Relaxed structures: LiNO3

In LiNO3, every Li atom was replaced by Na or Ag. Each began in the structure of LiNO3, and the atoms and the lattice relaxed within its symmetry.

LiNO3 (R-3c), relaxed in LDA (SIESTA):
{"group": "R-3c", "cell": {"a": 4.61, "c": 14.355}, "sites": [["Li", "6b", 0, 0, 0], ["N", "6a", 0, 0, 0.25], ["O", "18e", 0, 0.2748, 0.25]]}

AgNO3 (R-3c), relaxed in LDA (SIESTA):
{"group": "R-3c", "cell": {"a": 5.054, "c": 16.106}, "sites": [["Ag", "6b", 0, 0, 0], ["N", "6a", 0, 0, 0.25], ["O", "18e", 0, 0.2528, 0.25]]}
